Trigonal Cu2CrI6 from first principles

This crystal was built from Cu2MoCl6 (R3) by replacing Mo by Cr, then replacing Cl by I.

Method
Structure relaxed by rev-vdW-DF2 in the program VASP. Also run on that structure: rev-vdW-DF2+SOC (VASP). Relaxed separately: r2SCAN+rVV10 (VASP).

Computing times, on virtual CPUs of a shared Intel Xeon server
Method | k-points | One run
rev-vdW-DF2 (VASP) | 6×6×6 | not given
rev-vdW-DF2+SOC (VASP) | 6×6×6 | not given
r2SCAN+rVV10 (VASP) | 6×6×6 | not given
HSE06 (VASP) | 3×3×3 | not given
PBEsol+DMFT (w2dynamics) | 6×6×6 | 13 min on 8 CPUs
One run is the wall time to compute the 9-atom cell from scratch, at fixed geometry with those k-points, plus any analysis of its bands, orbitals and charges, which differs between methods. DMFT's k-points and times are for primitive cells, which can have fewer atoms, and one run covers its bands and all the iterations of its loop.

The formation energy's elemental references include the I2 molecule. The density of states is a broadened average over interpolated bands, and can be 20% or more from the value at the Fermi level itself. The spins were started parallel, and another order may lie lower.

Structure
The crystal is trigonal (R3). Its primitive cell in JSON:
{"lattice_angstrom": [[3.4918, 2.016, 6.7467], [-3.4918, 2.016, 6.7467], [0.0, -4.032, 6.7467]], "species": ["I", "I", "I", "I", "I", "I", "Cu", "Cu", "Cr"], "fractional": [[0.2132, 0.8378, 0.4959], [0.8378, 0.4959, 0.2132], [0.4959, 0.2132, 0.8378], [0.3753, 0.6631, 0.9965], [0.6631, 0.9965, 0.3753], [0.9965, 0.3753, 0.6631], [0.9956, 0.9956, 0.9956], [0.8608, 0.8608, 0.8608], [0.5967, 0.5967, 0.5967]]}

Properties
Method | Formation energy (eV/atom) | Spin moment per atom (μB) | Volume per atom (Å³) | Density of states at E_F (states/eV per atom)
rev-vdW-DF2 | −0.492 | 0.30 | 31.66 | 0.89
rev-vdW-DF2+SOC | n/a | 0.31 | n/a | 0.74
r2SCAN+rVV10 | −0.582 | 0.31 | 32.09 | 0.77

It has no band gap in rev-vdW-DF2, and the states at the Fermi level are mainly I p and Cu d. Local-orbital LDA in the program SIESTA has no result, as its relaxation didn't settle in 14 steps. Dynamical mean-field theory (PBEsol+DMFT in w2dynamics; U = 5.7 eV and J = 0.7 eV on Cr d; a static U of 3 eV on I p) describes the paramagnet at 600 K. Such results depend on U and J, and some true Mott insulators stay metals. The paramagnet is a metal whose carriers scatter off the localised d electrons of Cr, so no mass enhancement is given. It has unscreened d moments of up to 3.5 μB.